Crystal record: Ag9Al2Ga4 (R3)

Ag9Al2Ga4 was built from Ag3Al2 (P-3m1) by replacing 66.7% of the Al by Ga in an ordered pattern.

How was it computed?
We optimised the atoms and lattice with plane-wave r2SCAN in our DFT code, keeping the symmetry. For comparison we relaxed it with the hybrid HSE06 (our DFT code), PBEsol (our DFT code) and the hybrid HISS+SOC (our DFT code).

Computing times, on virtual CPUs of a shared AMD EPYC server
Method | k-points | One run
r2SCAN (our DFT code) | 5×5×5 | 2.2 min on 1 CPU
r2SCAN (VASP) | 5×5×5 | not given
PBEsol (our DFT code) | 5×5×5 | 69 s on 1 CPU
SCAN (VASP) | 5×5×5 | not given
HISS+SOC (our DFT code) | 5×5×5 | 7.2 min on 16 CPUs
HSE06 (our DFT code) | 5×5×5 | 1.7 min on 8 CPUs
One run is the wall time to compute the 15-atom cell from scratch, at fixed geometry with those k-points, plus any analysis of its bands, orbitals and charges, which differs between methods.

A machine-learned potential finds that this structure, once disturbed, distorts and gains at least 10 meV per atom. HSE06 tends to make a metal's bands too wide and its moments too large, so a GGA is often nearer to measurement. HISS+SOC tends to make a metal's bands too wide and its moments too large, so a GGA is often nearer to measurement. HISS is a doubly range-separated hybrid on PBE, with exact exchange only at middle range. The density of states is a broadened average over interpolated bands, and can be 20% or more from the value at the Fermi level itself. The k-mesh alone can make changes of about 3% in the density of states, so its trend here is hardly resolved.

Where are the atoms?
Trigonal, R3 (No. 146, hexagonal axes), with a = 7.623 Å, c = 16.171 Å
Al 3a (0, 0, 0.2844), 3a (0, 0, 0.9502)
Ga 3a (0, 0, 0.6134), 9b (0.0024, 0.3330, 0.0517)
Ag 9b (0.0018, 0.6663, 0.3312), 3a (0, 0, 0.1209), 3a (0, 0, 0.4523), 3a (0, 0, 0.7857), 9b (0.3341, 0.0064, 0.2148)

What does the calculation predict?
Method | Formation energy (eV/atom) | Volume per atom (Å³) | Density of states within 0.4 eV of E_F (states/eV per atom)
r2SCAN | 0.044 | 18.08 | 0.25
HSE06 | 0.018 | 18.48 | 0.23
PBEsol | 0.006 | 17.64 | 0.26
HISS+SOC | n/a | 18.35 | 0.21

It has no band gap in r2SCAN. It has none in HISS+SOC or HSE06 either.

What is known of its stability?
At 0 K, PBEsol finds it unstable, with imaginary vibration at the zone centre (down to 30i cm⁻¹). In r2SCAN it is unstable against its elements.